Relaxed structures: Al3AsSb2

One point defect at a time was put into Al3AsSb2: Sb-on-Al antisite (next to 2 As and 2 Sb); As vacancy; Sb vacancy. The perfect cell has 54 atoms. Its lattice was held, and the atoms relaxed.

Al3AsSb2 (I-4m2), relaxed in r2SCAN+D3(BJ):
{"group": "I-4m2", "cell": {"a": 4.234, "c": 17.921}, "sites": [["Al", "2a", 0, 0, 0], ["Al", "4e", 0, 0, 0.3249], ["As", "2c", 0, 0.5, 0.25], ["Sb", "4f", 0, 0.5, 0.5876]]}

A neutral Sb-on-Al antisite (next to 2 As and 2 Sb) in Al3AsSb2 (I-4m2), 54-atom cell, relaxed in r2SCAN:
{"group": "Imm2", "cell": {"a": 12.762, "b": 12.762, "c": 18.009}, "sites": [["Al", "2b", 0, 0.5, 0.0023], ["Al", "2b", 0, 0.5, 0.6758], ["Al", "4c", 0.1559, 0, 0.8265], ["Al", "4c", 0.1662, 0, 0.4989], ["Al", "4c", 0.167, 0, 0.1765], ["Al", "4d", 0, 0.1672, 0.3235], ["Al", "4d", 0, 0.1673, 0.6743], ["Al", "4d", 0, 0.1693, 0.0041], ["Al", "8e", 0.1657, 0.3331, 0.8262], ["Al", "8e", 0.1689, 0.3356, 0.4998], ["Al", "8e", 0.1729, 0.3331, 0.1744], ["As", "2a", 0, 0, 0.7481], ["As", "4c", 0.1975, 0.5, 0.2423], ["As", "4d", 0, 0.333, 0.7503], ["As", "8e", 0.1683, 0.1676, 0.2505], ["Sb", "2a", 0, 0, 0.0895], ["Sb", "2a", 0, 0, 0.4107], ["Sb", "2b", 0, 0.5, 0.3126], ["Sb", "4c", 0.1655, 0.5, 0.9133], ["Sb", "4c", 0.1669, 0.5, 0.5887], ["Sb", "4d", 0, 0.3294, 0.4156], ["Sb", "4d", 0, 0.3358, 0.0924], ["Sb", "8e", 0.1638, 0.1666, 0.9139], ["Sb", "8e", 0.1645, 0.1682, 0.5848]]}

A neutral Sb-on-Al antisite (next to 2 As and 2 Sb) in Al3AsSb2 (I-4m2), 54-atom cell, relaxed in PBEsol:
{"group": "Imm2", "cell": {"a": 12.737, "b": 12.737, "c": 17.943}, "sites": [["Al", "2b", 0, 0.5, 0.0024], ["Al", "2b", 0, 0.5, 0.6759], ["Al", "4c", 0.156, 0, 0.827], ["Al", "4c", 0.1661, 0, 0.4989], ["Al", "4c", 0.1669, 0, 0.1766], ["Al", "4d", 0, 0.1672, 0.3235], ["Al", "4d", 0, 0.1674, 0.6744], ["Al", "4d", 0, 0.1694, 0.0043], ["Al", "8e", 0.1657, 0.3332, 0.8262], ["Al", "8e", 0.1687, 0.3358, 0.4997], ["Al", "8e", 0.1728, 0.3325, 0.1743], ["As", "2a", 0, 0, 0.748], ["As", "4c", 0.1969, 0.5, 0.242], ["As", "4d", 0, 0.333, 0.7503], ["As", "8e", 0.1683, 0.1674, 0.2506], ["Sb", "2a", 0, 0, 0.0895], ["Sb", "2a", 0, 0, 0.4108], ["Sb", "2b", 0, 0.5, 0.3117], ["Sb", "4c", 0.1655, 0.5, 0.9134], ["Sb", "4c", 0.1669, 0.5, 0.5888], ["Sb", "4d", 0, 0.3296, 0.4153], ["Sb", "4d", 0, 0.3358, 0.0925], ["Sb", "8e", 0.1637, 0.1668, 0.914], ["Sb", "8e", 0.1644, 0.1683, 0.5848]]}

A neutral Sb-on-Al antisite (next to 2 As and 2 Sb) in Al3AsSb2 (I-4m2), 54-atom cell, relaxed in r2SCAN+D3(BJ):
{"group": "Imm2", "cell": {"a": 12.701, "b": 12.701, "c": 17.921}, "sites": [["Al", "2b", 0, 0.5, 0.0025], ["Al", "2b", 0, 0.5, 0.676], ["Al", "4c", 0.1555, 0, 0.8269], ["Al", "4c", 0.1661, 0, 0.4988], ["Al", "4c", 0.1671, 0, 0.1767], ["Al", "4d", 0, 0.1673, 0.6743], ["Al", "4d", 0, 0.1673, 0.3233], ["Al", "4d", 0, 0.1696, 0.0046], ["Al", "8e", 0.1656, 0.3331, 0.8261], ["Al", "8e", 0.1687, 0.3359, 0.4996], ["Al", "8e", 0.1733, 0.3331, 0.1745], ["As", "2a", 0, 0, 0.748], ["As", "4c", 0.1984, 0.5, 0.2422], ["As", "4d", 0, 0.333, 0.7503], ["As", "8e", 0.1684, 0.1676, 0.2506], ["Sb", "2a", 0, 0, 0.0897], ["Sb", "2a", 0, 0, 0.4105], ["Sb", "2b", 0, 0.5, 0.3113], ["Sb", "4c", 0.1654, 0.5, 0.9134], ["Sb", "4c", 0.1668, 0.5, 0.5887], ["Sb", "4d", 0, 0.33, 0.415], ["Sb", "4d", 0, 0.336, 0.0928], ["Sb", "8e", 0.1636, 0.1668, 0.9141], ["Sb", "8e", 0.1643, 0.1683, 0.5846]]}

A neutral As vacancy in Al3AsSb2 (I-4m2), 54-atom cell, spin-polarized, relaxed in r2SCAN:
{"group": "I-4m2", "cell": {"a": 12.762, "c": 18.009}, "sites": [["Al", "2b", 0, 0, 0.5], ["Al", "4e", 0, 0, 0.1748], ["Al", "8g", 0.1667, 0.1667, 0], ["Al", "8i", 0, 0.3342, 0.8254], ["Al", "8i", 0, 0.335, 0.4967], ["Al", "8i", 0, 0.3357, 0.186], ["Al", "16j", 0.1655, 0.168, 0.6739], ["As", "8h", 0.166, 0.334, 0.75], ["As", "8i", 0, 0.1638, 0.2529], ["Sb", "4f", 0, 0.5, 0.586], ["Sb", "8i", 0, 0.167, 0.9125], ["Sb", "8i", 0, 0.1689, 0.5851], ["Sb", "16j", 0.163, 0.3334, 0.0913]]}

A neutral As vacancy in Al3AsSb2 (I-4m2), 54-atom cell, spin-polarized, relaxed in PBEsol:
{"group": "I-4m2", "cell": {"a": 12.737, "c": 17.943}, "sites": [["Al", "2b", 0, 0, 0.5], ["Al", "4e", 0, 0, 0.1748], ["Al", "8g", 0.1668, 0.1668, 0], ["Al", "8i", 0, 0.3347, 0.8254], ["Al", "8i", 0, 0.3352, 0.4957], ["Al", "8i", 0, 0.3399, 0.1898], ["Al", "16j", 0.1654, 0.1682, 0.6736], ["As", "8h", 0.166, 0.334, 0.75], ["As", "8i", 0, 0.1642, 0.2533], ["Sb", "4f", 0, 0.5, 0.5854], ["Sb", "8i", 0, 0.1671, 0.9125], ["Sb", "8i", 0, 0.1695, 0.5846], ["Sb", "16j", 0.1615, 0.3332, 0.0924]]}

A neutral As vacancy in Al3AsSb2 (I-4m2), 54-atom cell, spin-polarized, relaxed in r2SCAN+D3(BJ):
{"group": "I-4m2", "cell": {"a": 12.701, "c": 17.921}, "sites": [["Al", "2b", 0, 0, 0.5], ["Al", "4e", 0, 0, 0.1749], ["Al", "8g", 0.1668, 0.1668, 0], ["Al", "8i", 0, 0.3344, 0.8253], ["Al", "8i", 0, 0.3351, 0.4964], ["Al", "8i", 0, 0.3377, 0.1876], ["Al", "16j", 0.1654, 0.1681, 0.6739], ["As", "8h", 0.166, 0.334, 0.75], ["As", "8i", 0, 0.164, 0.2531], ["Sb", "4f", 0, 0.5, 0.5859], ["Sb", "8i", 0, 0.167, 0.9125], ["Sb", "8i", 0, 0.1691, 0.585], ["Sb", "16j", 0.1624, 0.3334, 0.0917]]}

A neutral Sb vacancy in Al3AsSb2 (I-4m2), 54-atom cell, relaxed in r2SCAN:
{"group": "Imm2", "cell": {"a": 12.762, "b": 12.762, "c": 18.009}, "sites": [["Al", "2a", 0, 0, 0.3249], ["Al", "2a", 0, 0, 0.6768], ["Al", "2a", 0, 0, 0.997], ["Al", "4c", 0.1196, 0.5, 0.4972], ["Al", "4c", 0.1661, 0.5, 0.8261], ["Al", "4c", 0.1678, 0.5, 0.1721], ["Al", "4d", 0, 0.3289, 0.6793], ["Al", "4d", 0, 0.3326, 0.9991], ["Al", "4d", 0, 0.341, 0.32], ["Al", "8e", 0.1656, 0.1688, 0.5005], ["Al", "8e", 0.1673, 0.1639, 0.1732], ["Al", "8e", 0.1691, 0.1624, 0.8277], ["As", "2b", 0, 0.5, 0.7512], ["As", "4c", 0.167, 0, 0.2507], ["As", "4d", 0, 0.1627, 0.7549], ["As", "8e", 0.1682, 0.3346, 0.2479], ["Sb", "2b", 0, 0.5, 0.0859], ["Sb", "4c", 0.1639, 0, 0.5862], ["Sb", "4c", 0.1863, 0, 0.9188], ["Sb", "4d", 0, 0.1654, 0.0864], ["Sb", "4d", 0, 0.1742, 0.411], ["Sb", "8e", 0.162, 0.3359, 0.5876], ["Sb", "8e", 0.1678, 0.3323, 0.9126]]}

A neutral Sb vacancy in Al3AsSb2 (I-4m2), 54-atom cell, relaxed in PBEsol:
{"group": "Imm2", "cell": {"a": 12.737, "b": 12.737, "c": 17.943}, "sites": [["Al", "2a", 0, 0, 0.3275], ["Al", "2a", 0, 0, 0.6751], ["Al", "2a", 0, 0, 0.9986], ["Al", "4c", 0.122, 0.5, 0.4997], ["Al", "4c", 0.1661, 0.5, 0.8266], ["Al", "4c", 0.1716, 0.5, 0.1698], ["Al", "4d", 0, 0.3284, 0.6802], ["Al", "4d", 0, 0.3326, 0.999], ["Al", "4d", 0, 0.3729, 0.3225], ["Al", "8e", 0.1618, 0.171, 0.4978], ["Al", "8e", 0.1663, 0.1655, 0.1757], ["Al", "8e", 0.1695, 0.1608, 0.8273], ["As", "2b", 0, 0.5, 0.7515], ["As", "4c", 0.1665, 0, 0.2519], ["As", "4d", 0, 0.1612, 0.7549], ["As", "8e", 0.168, 0.3378, 0.2481], ["Sb", "2b", 0, 0.5, 0.0859], ["Sb", "4c", 0.1614, 0, 0.5818], ["Sb", "4c", 0.1866, 0, 0.9206], ["Sb", "4d", 0, 0.1661, 0.0874], ["Sb", "4d", 0, 0.1864, 0.4051], ["Sb", "8e", 0.1628, 0.3345, 0.5889], ["Sb", "8e", 0.1681, 0.331, 0.9123]]}

A neutral Sb vacancy in Al3AsSb2 (I-4m2), 54-atom cell, relaxed in r2SCAN+D3(BJ):
{"group": "Imm2", "cell": {"a": 12.701, "b": 12.701, "c": 17.921}, "sites": [["Al", "2a", 0, 0, 0.3252], ["Al", "2a", 0, 0, 0.6767], ["Al", "2a", 0, 0, 0.9971], ["Al", "4c", 0.1195, 0.5, 0.4969], ["Al", "4c", 0.1661, 0.5, 0.826], ["Al", "4c", 0.1682, 0.5, 0.1718], ["Al", "4d", 0, 0.3288, 0.6794], ["Al", "4d", 0, 0.3326, 0.999], ["Al", "4d", 0, 0.3453, 0.3209], ["Al", "8e", 0.1652, 0.1691, 0.5002], ["Al", "8e", 0.1672, 0.164, 0.1736], ["Al", "8e", 0.1691, 0.1622, 0.8276], ["As", "2b", 0, 0.5, 0.7512], ["As", "4c", 0.1669, 0, 0.2509], ["As", "4d", 0, 0.1625, 0.7549], ["As", "8e", 0.168, 0.3351, 0.248], ["Sb", "2b", 0, 0.5, 0.0859], ["Sb", "4c", 0.1636, 0, 0.5858], ["Sb", "4c", 0.1866, 0, 0.9191], ["Sb", "4d", 0, 0.1655, 0.0865], ["Sb", "4d", 0, 0.1756, 0.4104], ["Sb", "8e", 0.1621, 0.336, 0.5876], ["Sb", "8e", 0.1679, 0.3322, 0.9125]]}
